Relaxed structures: Sc4Ag2MgCu

In Sc4Ag2MgCu, a fraction x of the Cu atoms was replaced by Li. Every composition used one cell of 16 atoms with 2 of these sites, and the atoms and the lattice relaxed.

Sc4Ag2MgCu (Amm2), relaxed in r2SCAN (VASP):
{"group": "Amm2", "cell": {"a": 4.766, "b": 6.89, "c": 9.684}, "sites": [["Ag", "2a", 0, 0, 0.3621], ["Ag", "2b", 0.5, 0, 0.6098], ["Cu", "2a", 0, 0, 0.9074], ["Mg", "2b", 0.5, 0, 0.1271], ["Sc", "4d", 0, 0.2394, 0.6244], ["Sc", "4e", 0.5, 0.2347, 0.8724]]}

Sc4Ag2MgCu (Amm2), relaxed in PBEsol (VASP):
{"group": "Amm2", "cell": {"a": 4.704, "b": 6.857, "c": 9.561}, "sites": [["Ag", "2a", 0, 0, 0.3638], ["Ag", "2b", 0.5, 0, 0.6061], ["Cu", "2a", 0, 0, 0.908], ["Mg", "2b", 0.5, 0, 0.1282], ["Sc", "4d", 0, 0.2381, 0.6251], ["Sc", "4e", 0.5, 0.2324, 0.8718]]}

Sc8Ag4LiMg2Cu (Imm2), relaxed in PBEsol (VASP):
{"group": "Imm2", "cell": {"a": 6.825, "b": 9.588, "c": 9.659}, "sites": [["Ag", "2a", 0, 0, 0.6469], ["Ag", "2b", 0, 0.5, 0.6437], ["Ag", "4d", 0, 0.2439, 0.3675], ["Cu", "2b", 0, 0.5, 0.107], ["Li", "2a", 0, 0, 0.1224], ["Mg", "4d", 0, 0.2459, 0.8713], ["Sc", "4c", 0.2298, 0.5, 0.3732], ["Sc", "4c", 0.2472, 0, 0.3845], ["Sc", "8e", 0.2474, 0.2563, 0.1218]]}

Sc4Ag2LiMg (Amm2), relaxed in r2SCAN (VASP):
{"group": "Amm2", "cell": {"a": 4.878, "b": 6.869, "c": 9.951}, "sites": [["Ag", "2a", 0, 0, 0.3477], ["Ag", "2b", 0.5, 0, 0.6493], ["Li", "2a", 0, 0, 0.8727], ["Mg", "2b", 0.5, 0, 0.129], ["Sc", "4d", 0, 0.2368, 0.6185], ["Sc", "4e", 0.5, 0.2423, 0.3821]]}

Sc4Ag2LiMg (Amm2), relaxed in PBEsol (VASP):
{"group": "Amm2", "cell": {"a": 4.824, "b": 6.779, "c": 9.864}, "sites": [["Ag", "2a", 0, 0, 0.3462], ["Ag", "2b", 0.5, 0, 0.6505], ["Li", "2a", 0, 0, 0.8721], ["Mg", "2b", 0.5, 0, 0.13], ["Sc", "4d", 0, 0.2361, 0.6176], ["Sc", "4e", 0.5, 0.2418, 0.383]]}
